Relaxed structures: TiTaWN3

In TiTaWN3, one N atom in 12 (next to 3 Ta and 3 W) was replaced by C or O. All runs used one cell of 24 atoms, in which the atoms and the lattice relaxed.

C substituting for N (next to 3 Ta and 3 W) in TiTaWN3 (P3m1), 1 in 12, relaxed in r2SCAN (VASP):
{"group": "P3m1", "cell": {"a": 5.798, "c": 8.5}, "sites": [["C", "1a", 0, 0, 0.6762], ["N", "1a", 0, 0, 0.3306], ["N", "1a", 0, 0, 0.9945], ["N", "3d", 0.0003, 0.5002, 0.6757], ["N", "3d", 0.5006, 0.0012, 0.3311], ["N", "3d", 0.5012, 0.0024, 0.994], ["Ta", "1c", "2/3", "1/3", 0.4954], ["Ta", "3d", 0.1663, 0.3326, 0.4961], ["Ti", "1c", "2/3", "1/3", 0.1666], ["Ti", "3d", 0.1666, 0.3332, 0.1669], ["W", "1c", "2/3", "1/3", 0.8367], ["W", "3d", 0.1662, 0.3323, 0.8362]]}

C substituting for N (next to 3 Ta and 3 W) in TiTaWN3 (P3m1), 1 in 12, relaxed in PBEsol (VASP):
{"group": "P3m1", "cell": {"a": 5.766, "c": 8.435}, "sites": [["C", "1a", 0, 0, 0.6753], ["N", "1a", 0, 0, 0.3296], ["N", "1a", 0, 0, 0.9965], ["N", "3d", 0.0004, 0.5002, 0.6746], ["N", "3d", 0.5007, 0.0014, 0.3298], ["N", "3d", 0.5011, 0.0023, 0.996], ["Ta", "1c", "2/3", "1/3", 0.4956], ["Ta", "3d", 0.1664, 0.3329, 0.496], ["Ti", "1c", "2/3", "1/3", 0.1663], ["Ti", "3d", 0.1666, 0.3331, 0.1667], ["W", "1c", "2/3", "1/3", 0.837], ["W", "3d", 0.1663, 0.3325, 0.8368]]}

O substituting for N (next to 3 Ta and 3 W) in TiTaWN3 (P3m1), 1 in 12, relaxed in r2SCAN (VASP):
{"group": "P3m1", "cell": {"a": 5.793, "c": 8.512}, "sites": [["N", "1a", 0, 0, 0.3325], ["N", "1a", 0, 0, 0.9931], ["N", "3d", 0.0009, 0.5004, 0.6726], ["N", "3d", 0.0009, 0.5005, 0.9972], ["N", "3d", 0.001, 0.5005, 0.3326], ["O", "1a", 0, 0, 0.6653], ["Ta", "1c", "2/3", "1/3", 0.4975], ["Ta", "3d", 0.1679, 0.3358, 0.4944], ["Ti", "1c", "2/3", "1/3", 0.1673], ["Ti", "3d", 0.1665, 0.333, 0.1662], ["W", "1c", "2/3", "1/3", 0.8377], ["W", "3d", 0.1692, 0.3385, 0.8393]]}

O substituting for N (next to 3 Ta and 3 W) in TiTaWN3 (P3m1), 1 in 12, relaxed in PBEsol (VASP):
{"group": "P3m1", "cell": {"a": 5.762, "c": 8.448}, "sites": [["N", "1a", 0, 0, 0.3313], ["N", "1a", 0, 0, 0.9947], ["N", "3d", 0.0008, 0.5004, 0.9987], ["N", "3d", 0.0009, 0.5004, 0.3314], ["N", "3d", 0.0009, 0.5005, 0.6721], ["O", "1a", 0, 0, 0.6642], ["Ta", "1c", "2/3", "1/3", 0.4976], ["Ta", "3d", 0.1679, 0.3357, 0.4946], ["Ti", "1c", "2/3", "1/3", 0.167], ["Ti", "3d", 0.1665, 0.3331, 0.1661], ["W", "1c", "2/3", "1/3", 0.8381], ["W", "3d", 0.169, 0.338, 0.8395]]}
